Relaxed structures: CsRb2CdF5

In CsRb2CdF5, every Rb atom was replaced by Na or Ag. Each began in the structure of CsRb2CdF5, and the atoms and the lattice relaxed within its symmetry.

CsRb2CdF5 (Immm), relaxed in LDA (GPAW):
{"group": "Immm", "cell": {"a": 4.281, "b": 6.255, "c": 12.79}, "sites": [["Cd", "2c", 0, 0, 0.5], ["Cs", "2a", 0, 0, 0], ["F", "2d", 0, 0.5, 0], ["F", "8l", 0, 0.2392, 0.3741], ["Rb", "4j", 0, 0.5, 0.2122]]}

CsNa2CdF5 (Immm), unstable to distortion according to a learned potential, relaxed in PBEsol (VASP):
{"group": "Immm", "cell": {"a": 4.391, "b": 6.177, "c": 11.144}, "sites": [["Cd", "2c", 0, 0, 0.5], ["Cs", "2a", 0, 0, 0], ["F", "2d", 0, 0.5, 0], ["F", "8l", 0, 0.2389, 0.3527], ["Na", "4j", 0, 0.5, 0.2157]]}

CsNa2CdF5 (Immm), unstable to distortion according to a learned potential, relaxed in LDA (GPAW):
{"group": "Immm", "cell": {"a": 4.272, "b": 6.007, "c": 10.85}, "sites": [["Cd", "2c", 0, 0, 0.5], ["Cs", "2a", 0, 0, 0], ["F", "2d", 0, 0.5, 0], ["F", "8l", 0, 0.2391, 0.3509], ["Na", "4j", 0, 0.5, 0.2139]]}

CsAg2CdF5 (Immm), unstable to distortion according to a learned potential, relaxed in PBEsol (VASP):
{"group": "Immm", "cell": {"a": 4.421, "b": 6.286, "c": 11.24}, "sites": [["Ag", "4j", 0, 0.5, 0.2145], ["Cd", "2c", 0, 0, 0.5], ["Cs", "2a", 0, 0, 0], ["F", "2d", 0, 0.5, 0], ["F", "8l", 0, 0.2423, 0.3578]]}

CsAg2CdF5 (Immm), unstable to distortion according to a learned potential, relaxed in LDA (GPAW):
{"group": "Immm", "cell": {"a": 4.301, "b": 6.11, "c": 11.041}, "sites": [["Ag", "4j", 0, 0.5, 0.2129], ["Cd", "2c", 0, 0, 0.5], ["Cs", "2a", 0, 0, 0], ["F", "2d", 0, 0.5, 0], ["F", "8l", 0, 0.243, 0.3572]]}
